Relaxed structures: Fe2Ru9Cu

Biaxial strain was applied to Fe2Ru9Cu in the (001) plane. Positive strain is tensile. The atoms and the rest of the lattice relaxed, so that the only stress is the imposed one.

Fe2Ru9Cu (P4/mmm), -1.5% biaxial strain in the (001) plane, spin-polarized, relaxed in PBEsol (VASP):
{"group": "P4/mmm", "cell": {"a": 3.649, "c": 11.309}, "sites": [["Cu", "1a", 0, 0, 0], ["Fe", "2g", 0, 0, 0.33], ["Ru", "1c", 0.5, 0.5, 0], ["Ru", "2e", 0, 0.5, 0.5], ["Ru", "2h", 0.5, 0.5, 0.336], ["Ru", "4i", 0, 0.5, 0.1723]]}

Fe2Ru9Cu (P4/mmm), -1.5% biaxial strain in the (001) plane, spin-polarized, relaxed in r2SCAN (GPAW) (doubtful):
{"group": "P4/mmm", "cell": {"a": 3.706, "c": 11.458}, "sites": [["Cu", "1a", 0, 0, 0], ["Fe", "2g", 0, 0, 0.3324], ["Ru", "1c", 0.5, 0.5, 0], ["Ru", "2e", 0, 0.5, 0.5], ["Ru", "2h", 0.5, 0.5, 0.3341], ["Ru", "4i", 0, 0.5, 0.169]]}

Fe2Ru9Cu (P4/mmm), -0.75% biaxial strain in the (001) plane, spin-polarized, relaxed in PBEsol (VASP):
{"group": "P4/mmm", "cell": {"a": 3.677, "c": 11.23}, "sites": [["Cu", "1a", 0, 0, 0], ["Fe", "2g", 0, 0, 0.3306], ["Ru", "1c", 0.5, 0.5, 0], ["Ru", "2e", 0, 0.5, 0.5], ["Ru", "2h", 0.5, 0.5, 0.3353], ["Ru", "4i", 0, 0.5, 0.1721]]}

Fe2Ru9Cu (P4/mmm), -0.75% biaxial strain in the (001) plane, spin-polarized, relaxed in r2SCAN (GPAW) (doubtful):
{"group": "P4/mmm", "cell": {"a": 3.734, "c": 11.374}, "sites": [["Cu", "1a", 0, 0, 0], ["Fe", "2g", 0, 0, 0.3323], ["Ru", "1c", 0.5, 0.5, 0], ["Ru", "2e", 0, 0.5, 0.5], ["Ru", "2h", 0.5, 0.5, 0.334], ["Ru", "4i", 0, 0.5, 0.169]]}

Fe2Ru9Cu (P4/mmm), +0.75% biaxial strain in the (001) plane, spin-polarized, relaxed in PBEsol (VASP):
{"group": "P4/mmm", "cell": {"a": 3.732, "c": 11.064}, "sites": [["Cu", "1a", 0, 0, 0], ["Fe", "2g", 0, 0, 0.3308], ["Ru", "1c", 0.5, 0.5, 0], ["Ru", "2e", 0, 0.5, 0.5], ["Ru", "2h", 0.5, 0.5, 0.3347], ["Ru", "4i", 0, 0.5, 0.1719]]}

Fe2Ru9Cu (P4/mmm), +0.75% biaxial strain in the (001) plane, spin-polarized, relaxed in r2SCAN (GPAW) (doubtful):
{"group": "P4/mmm", "cell": {"a": 3.791, "c": 11.205}, "sites": [["Cu", "1a", 0, 0, 0], ["Fe", "2g", 0, 0, 0.3321], ["Ru", "1c", 0.5, 0.5, 0], ["Ru", "2e", 0, 0.5, 0.5], ["Ru", "2h", 0.5, 0.5, 0.3338], ["Ru", "4i", 0, 0.5, 0.169]]}

Fe2Ru9Cu (P4/mmm), +1.5% biaxial strain in the (001) plane, spin-polarized, relaxed in PBEsol (VASP):
{"group": "P4/mmm", "cell": {"a": 3.76, "c": 10.986}, "sites": [["Cu", "1a", 0, 0, 0], ["Fe", "2g", 0, 0, 0.3307], ["Ru", "1c", 0.5, 0.5, 0], ["Ru", "2e", 0, 0.5, 0.5], ["Ru", "2h", 0.5, 0.5, 0.3346], ["Ru", "4i", 0, 0.5, 0.1717]]}

Fe2Ru9Cu (P4/mmm), +1.5% biaxial strain in the (001) plane, spin-polarized, relaxed in r2SCAN (GPAW) (doubtful):
{"group": "P4/mmm", "cell": {"a": 3.819, "c": 11.119}, "sites": [["Cu", "1a", 0, 0, 0], ["Fe", "2g", 0, 0, 0.332], ["Ru", "1c", 0.5, 0.5, 0], ["Ru", "2e", 0, 0.5, 0.5], ["Ru", "2h", 0.5, 0.5, 0.3337], ["Ru", "4i", 0, 0.5, 0.1691]]}

Fe2Ru9Cu (P4/mmm), +1.5% biaxial strain in the (001) plane, other dimensions held, spin-polarized, relaxed in PBEsol (VASP):
{"group": "P4/mmm", "cell": {"a": 3.76, "c": 11.146}, "sites": [["Cu", "1a", 0, 0, 0], ["Fe", "2g", 0, 0, 0.3306], ["Ru", "1c", 0.5, 0.5, 0], ["Ru", "2e", 0, 0.5, 0.5], ["Ru", "2h", 0.5, 0.5, 0.3347], ["Ru", "4i", 0, 0.5, 0.1721]]}

Fe2Ru9Cu (P4/mmm), +1.5% biaxial strain in the (001) plane, other dimensions held, spin-polarized, relaxed in r2SCAN (GPAW) (doubtful):
{"group": "P4/mmm", "cell": {"a": 3.819, "c": 11.29}, "sites": [["Cu", "1a", 0, 0, 0], ["Fe", "2g", 0, 0, 0.3323], ["Ru", "1c", 0.5, 0.5, 0], ["Ru", "2e", 0, 0.5, 0.5], ["Ru", "2h", 0.5, 0.5, 0.3339], ["Ru", "4i", 0, 0.5, 0.1692]]}
